Crystal record: Eu2Co3Ge5 (Ibam)

The starting structure is that of Ce2Co3Si5 (Ibam), with Ce replaced by Eu, and Si replaced by Ge.

VASP relaxed the atoms and the lattice in PBE+U, with PBE PAW potentials (Co, Ge_d, Eu), a 520 eV cutoff, Gaussian smearing of 0.1 eV, U = 6 eV on Eu f and 5×5×5 k-points along the computed cell's own vectors. The spins are collinear and spin–orbit coupling is left out, so no moment has an orbital part. An atom's moment is the part within a sphere round it, so the atoms' moments needn't add up to the cell's. In a test, such moments on V to Ni lay typically 0.2 to 0.4 μB from measured ordered moments.

Computing times, on virtual CPUs of a shared Intel Xeon server
Method | k-points | Work | Runs | Total CPU time
PBE+U (VASP) | 5×5×5 | 1 cell of 20 atoms, relaxed | 5 | 120 h
A total includes any relaxation, mostly from another method's geometry, and further runs for band edges, spin states, other properties or references, whose cells and meshes can differ.

The PBE+U formation energy is against the pure elements, each relaxed by the same method, and has no fitted corrections. In a test on known compounds, such values lay typically 0.05 eV per atom from measured enthalpies, and over 0.18 in one case of ten. It doesn't show whether the crystal is stable against other compounds.

The crystal is orthorhombic, Ibam (No. 72), with a = 9.851 Å, b = 12.193 Å, c = 5.799 Å. These and the sites are of the conventional cell, and the computed one has 20 atoms.

Element | Site | Position | Spin moment in PBE+U (μB)
Co | 4a | 0, 0, 1/4 | −0.61
Co | 8j | 0.4029, 0.1384, 0 | −0.15
Ge | 4b | 0, 1/2, 1/4 | 0.00
Ge | 8g | 0, 0.2226, 1/4 | −0.01
Ge | 8j | 0.1645, 0.0931, 0 | 0.00
Eu | 8j | 0.2325, 0.3624, 0 | 6.67

Property | Method and value
Net spin moment of the 20-atom cell | PBE+U gives 26.38 μB
Formation energy | PBE+U gives −0.402 eV/atom
Volume | PBE+U gives 17.41 Å³ per atom

In PBE+U the state given has antiparallel spins that don't cancel, and no gap or one of under 0.1 eV. Its spins started with sizes of 2.5 μB on Co and 7 μB on Eu. The crystal was first relaxed from a start with the spin of Eu opposed to those of the 3d metals, and one other pattern of signs was then tried at that geometry. That ended with much the same moments as the first. An order that wasn't tried may lie lower. The relaxation kept the symmetry of the atoms and their starting spins. Any distortions of under 0.02 Å were then averaged out.